Magnetic moments of KCu2CoF7 (C2/c)

The starting structure is that of NaCu3F7 (C2/c), with the Cu on one of its sites replaced by Co, and Na replaced by K.

VASP relaxed the atoms and the lattice in PBE+U, with PBE PAW potentials (F, K_sv, Co, Cu), a 520 eV cutoff, Gaussian smearing of 0.05 eV, U = 3.32 eV on Co d and 4×4×4 k-points along the computed cell's own vectors. r2SCAN was run once at that geometry, with no U, from the same starting spins. The spins are collinear and spin–orbit coupling is left out, so no moment has an orbital part. An atom's moment is the part within a sphere round it, so the atoms' moments needn't add up to the cell's. In a test, such moments on V to Ni lay typically 0.2 to 0.4 μB from measured ordered moments. In a test, a search of spin orders like the one below ended with antiparallel spins for three in four known antiferromagnets, and with parallel ones for seven in eight ferromagnets.

Computing times, on virtual CPUs of a shared Intel Xeon server
Method | k-points | Work | Runs | Total CPU time
PBE+U (VASP) | 4×4×4 | 1 cell of 22 atoms, relaxed | 13 | 61 h
r2SCAN (VASP) | 4×4×4 | 1 cell of 22 atoms, fixed geometry | 1 | 20 h
A total includes any relaxation, mostly from another method's geometry, and further runs for band edges, spin states, other properties or references, whose cells and meshes can differ.

The PBE+U formation energy is against the pure elements, each relaxed by the same method but with no U on Co. It includes the fitted corrections of Wang et al. (2021) that the Materials Project uses: −0.462 eV for each F and −1.638 eV for each Co. In a test on known compounds, such values lay typically 0.05 eV per atom from measured enthalpies, and over 0.18 in one case of ten. It doesn't show whether the crystal is stable against other compounds.

The crystal is monoclinic (C2/c). Its 22-atom cell in extended XYZ format, in Å:
22
Lattice="6.2562 -3.6587 -0.0047 6.2562 3.6587 -0.0047 -3.6654 0 6.809" pbc="T T T"
F 5.34 -3.321 1.698
F 3.507 3.321 5.102
F 3.654 -0.013 0.475
F 7.026 -0.013 2.92
F 5.193 0.013 6.324
F 1.821 0.013 3.88
F 7.629 2.178 0.727
F 3.051 2.178 2.669
F 1.267 2.184 6.371
F 5.747 2.184 3.833
F 7.58 -2.184 0.428
F 3.1 -2.184 2.967
F 5.796 -2.178 4.131
F 1.218 -2.178 6.073
K 6.256 0 -0.005
K 4.423 0 3.4
Co -1.833 0 3.404
Co 0 0 0
Cu 1.295 -1.829 3.402
Cu 3.128 1.829 -0.002
Cu 1.295 1.829 3.402
Cu 3.128 -1.829 -0.002

Spin moments in μB, in the same order of atoms:
PBE+U: 0.00 0.00 0.00 0.00 0.00 0.00 −0.08 0.08 0.03 −0.03 0.03 −0.03 0.08 −0.08 0.00 0.00 2.78 −2.78 −0.63 0.63 0.61 −0.61
r2SCAN: 0.00 0.00 0.00 0.00 0.00 0.00 −0.08 0.08 0.02 −0.02 0.02 −0.02 0.08 −0.08 0.00 0.00 2.78 −2.78 −0.72 0.72 0.67 −0.67

Property | Method and value
Net spin moment of the 22-atom cell | PBE+U gives 0.00 μB, r2SCAN gives 0.00 μB
Formation energy | PBE+U gives −2.207 eV/atom
Volume | PBE+U gives 14.16 Å³ per atom

In PBE+U the state given has antiparallel spins that cancel, and a gap at the computed k-points. Its spins started with sizes of 4 μB on Co and 1 μB on Cu. The crystal was first relaxed from a start with parallel spins, and two other patterns of signs were then tried at that geometry. The lower lay 39 meV per atom of Co or Cu below the first state, so it was relaxed in its turn and is the one given. The first had parallel spins, with a net moment of 10.00 μB for this cell. An order that wasn't tried may lie lower. The relaxation kept the symmetry of the atoms and their starting spins. Any distortions of under 0.02 Å were then averaged out.